Orthorhombic LuGe2NbO6 from first principles

LuGe2NbO6 was built from YGe2NbO6 (Amm2; itself made from PbZrO3 by substitution) by replacing Y by Lu.

VASP relaxed the cell in HSE06, with PBE PAW potentials (O, Ge_d, Nb_sv, Lu), a 520 eV cutoff, Gaussian smearing of 0.02 eV, 25% exact exchange screened at 0.2 1/Å, and energies, forces and stresses corrected to twice the k-points along each axis by r2SCAN's change. A copy was also relaxed with r2SCAN (VASP) and the machine-learned potential MACE-MPA-0.

Computing times, on virtual CPUs of a shared Intel Xeon server
Method | k-points | One run
HSE06 (VASP) | 2×4×4 | 14 min on 16 CPUs
r2SCAN (VASP) | 3×6×6 | 4.8 min on 1 CPU
r2SCAN+rVV10 (VASP) | 3×6×6 | 6 min on 1 CPU
MACE-MPA-0 | n/a | under 1 s on 1 CPU
One run is the wall time to compute the 10-atom cell from scratch, at fixed geometry with those k-points, plus any analysis of its bands, orbitals and charges, which differs between methods. Semilocal runs correct the energies, forces and stresses of HSE06 (VASP) for a coarse k-mesh, and a single run's time leaves them out.

The HSE06 k-mesh is coarse, which can put its gap about 0.05 eV off.

data_LuGe2NbO6
_symmetry_space_group_name_H-M 'Amm2'
_symmetry_Int_Tables_number 38
_cell_length_a 7.908
_cell_length_b 6.165
_cell_length_c 6.078
_cell_angle_alpha 90
_cell_angle_beta 90
_cell_angle_gamma 90
loop_
_atom_site_label
_atom_site_fract_x
_atom_site_fract_y
_atom_site_fract_z
O1 0 0.2285 0.3183
O2 0.2405 0 0.6004
O3 0.5 0.3027 0.305
Ge1 0.3043 0 0.8965
Lu1 0.5 0 0.4749
Nb1 0 0 0.4987

Property | Method and value
Band gap (eV) | HSE06 gives 4.03, r2SCAN gives 3.32
Formation energy (eV/atom) | HSE06 gives −2.285, r2SCAN gives −2.405, MACE-MPA-0 gives −2.367
Volume per atom (Å³) | HSE06 gives 14.82, r2SCAN gives 14.61, MACE-MPA-0 gives 15.23
Bulk modulus (GPa) | MACE-MPA-0 gives 67

In HSE06 the gap is indirect; the valence edge is mainly O p and Ge s.

At 0 K, MACE-MPA-0 finds no imaginary vibration in a supercell of 40 atoms.